Relaxed structures: Sc2Ge2Te5

In Sc2Ge2Te5, every Sc atom was replaced by Ga, Y or Sb. Each began in the structure of Sc2Ge2Te5, and the atoms and the lattice relaxed within its symmetry.

Y2Ge2Te5 (P-3m1), held on the lattice of Sc2Ge2Te5, relaxed in rev-vdW-DF2 (VASP):
{"group": "P-3m1", "cell": {"a": 4.169, "c": 17.059}, "sites": [["Ge", "2d", "1/3", "2/3", 0.0982], ["Te", "1a", 0, 0, 0], ["Te", "2d", "1/3", "2/3", 0.4153], ["Te", "2d", "1/3", "2/3", 0.8011], ["Y", "2c", 0, 0, 0.3173]]}
